Relaxed structures: Mn2CoAl3

In Mn2CoAl3, every Mn atom was replaced by Ti, Cr or Re. Each began in the structure of Mn2CoAl3, and the atoms and the lattice relaxed within its symmetry.

Ti2CoAl3 (P4/mmm), relaxed in PBEsol:
{"group": "P4/mmm", "cell": {"a": 2.804, "c": 10.875}, "sites": [["Al", "1d", 0.5, 0.5, 0.5], ["Al", "2h", 0.5, 0.5, 0.1306], ["Co", "1a", 0, 0, 0], ["Ti", "2g", 0, 0, 0.3138]]}

Ti2CoAl3 (P4/mmm), relaxed in HISS:
{"group": "P4/mmm", "cell": {"a": 2.782, "c": 11.061}, "sites": [["Al", "1d", 0.5, 0.5, 0.5], ["Al", "2h", 0.5, 0.5, 0.1291], ["Co", "1a", 0, 0, 0], ["Ti", "2g", 0, 0, 0.3111]]}

Cr2CoAl3 (P4/mmm), spin-polarized, not the ground state, relaxed in PBEsol:
{"group": "P4/mmm", "cell": {"a": 2.918, "c": 8.966}, "sites": [["Al", "1d", 0.5, 0.5, 0.5], ["Al", "2h", 0.5, 0.5, 0.1529], ["Co", "1a", 0, 0, 0], ["Cr", "2g", 0, 0, 0.3266]]}

Cr2CoAl3 (P4/mmm), spin-polarized, not the ground state, relaxed in HISS (doubtful):
{"group": "P4/mmm", "cell": {"a": 2.951, "c": 9.77}, "sites": [["Al", "1d", 0.5, 0.5, 0.5], ["Al", "2h", 0.5, 0.5, 0.1353], ["Co", "1a", 0, 0, 0], ["Cr", "2g", 0, 0, 0.3216]]}

Re2CoAl3 (P4/mmm), unstable to distortion according to a learned potential, relaxed in PBEsol:
{"group": "P4/mmm", "cell": {"a": 2.938, "c": 9.139}, "sites": [["Al", "1d", 0.5, 0.5, 0.5], ["Al", "2h", 0.5, 0.5, 0.1498], ["Co", "1a", 0, 0, 0], ["Re", "2g", 0, 0, 0.3264]]}

Re2CoAl3 (P4/mmm), unstable to distortion according to a learned potential, relaxed in HISS:
{"group": "P4/mmm", "cell": {"a": 2.922, "c": 9.097}, "sites": [["Al", "1d", 0.5, 0.5, 0.5], ["Al", "2h", 0.5, 0.5, 0.1512], ["Co", "1a", 0, 0, 0], ["Re", "2g", 0, 0, 0.3271]]}

Ti2CoAl3 (P4/mmm), held on the lattice of Mn2CoAl3, relaxed in r2SCAN:
{"group": "P4/mmm", "cell": {"a": 2.778, "c": 9.904}, "sites": [["Al", "1d", 0.5, 0.5, 0.5], ["Al", "2h", 0.5, 0.5, 0.1339], ["Co", "1a", 0, 0, 0], ["Ti", "2g", 0, 0, 0.3164]]}

Ti2CoAl3 (P4/mmm), held on the lattice of Mn2CoAl3, relaxed in PBEsol:
{"group": "P4/mmm", "cell": {"a": 2.766, "c": 9.601}, "sites": [["Al", "1d", 0.5, 0.5, 0.5], ["Al", "2h", 0.5, 0.5, 0.136], ["Co", "1a", 0, 0, 0], ["Ti", "2g", 0, 0, 0.3176]]}

Ti2CoAl3 (P4/mmm), held on the lattice of Mn2CoAl3, relaxed in HISS:
{"group": "P4/mmm", "cell": {"a": 2.845, "c": 10.785}, "sites": [["Al", "1d", 0.5, 0.5, 0.5], ["Al", "2h", 0.5, 0.5, 0.1301], ["Co", "1a", 0, 0, 0], ["Ti", "2g", 0, 0, 0.3127]]}
